Crystal record: Sc4Pd4SnPb (P4/mbm)

This crystal was derived from Sc2Pd2Sn (P4/mbm) by replacing 50% of the Sn by Pb in an ordered pattern, then rearranging the Pb and Sn atoms into a pattern of space group P4/mbm.

Method
We optimised the atoms and lattice with plane-wave r2SCAN in VASP, keeping the symmetry. For comparison we relaxed it with PBEsol (VASP) and the machine-learned potential MACE-MPA-0.

Computing times, on virtual CPUs of a shared Intel Xeon server
Method | k-points | One run
r2SCAN (VASP) | 5×5×5 | not given
r2SCAN (GPAW) | 5×5×5 | 1.8 h on 8 CPUs
PBEsol (VASP) | 5×5×5 | not given
MACE-MPA-0 | n/a | under 1 s on 1 CPU
One run is the wall time to compute the 20-atom cell from scratch, at fixed geometry with those k-points, plus any analysis of its bands, orbitals and charges, which differs between methods.

The density of states is a broadened average over interpolated bands, and can be 20% or more from the value at the Fermi level itself. The k-mesh alone can make changes of about 3% in the density of states, so its trend here is hardly resolved.

Structure
The crystal is tetragonal (P4/mbm). Its primitive cell in POSCAR format:
Sc4Pd4SnPb
1.0
0 0 6.6387
7.6232 0 0
0 7.6232 0
Sc Pd Pb Sn
8 8 2 2
Direct
0.9986 0.171 0.6642
0.5014 0.171 0.6642
0.9986 0.8358 0.329
0.5014 0.8358 0.329
0.9986 0.3358 0.1642
0.5014 0.3358 0.1642
0.9986 0.671 0.829
0.5014 0.671 0.829
0.25 0.3759 0.8692
0.75 0.3744 0.8676
0.25 0.6308 0.1241
0.75 0.6324 0.1256
0.25 0.1308 0.3692
0.75 0.1324 0.3676
0.25 0.8759 0.6241
0.75 0.8744 0.6256
0.25 0.0034 0.9966
0.25 0.5034 0.4966
0.75 0.0034 0.9966
0.75 0.5034 0.4966

Properties
Formation energy (eV/atom): r2SCAN gives −0.872, PBEsol gives −0.847, MACE-MPA-0 gives −0.827
Volume per atom (Å³): r2SCAN gives 19.29, PBEsol gives 18.76, MACE-MPA-0 gives 19.67
Bulk modulus (GPa): MACE-MPA-0 gives 86
Density of states within 0.4 eV of E_F (states/eV per atom): r2SCAN gives 0.48, PBEsol gives 0.51

It has no band gap in r2SCAN.

Stability
At 0 K, MACE-MPA-0 finds it unstable, with imaginary vibration at the zone centre (down to 32i cm⁻¹).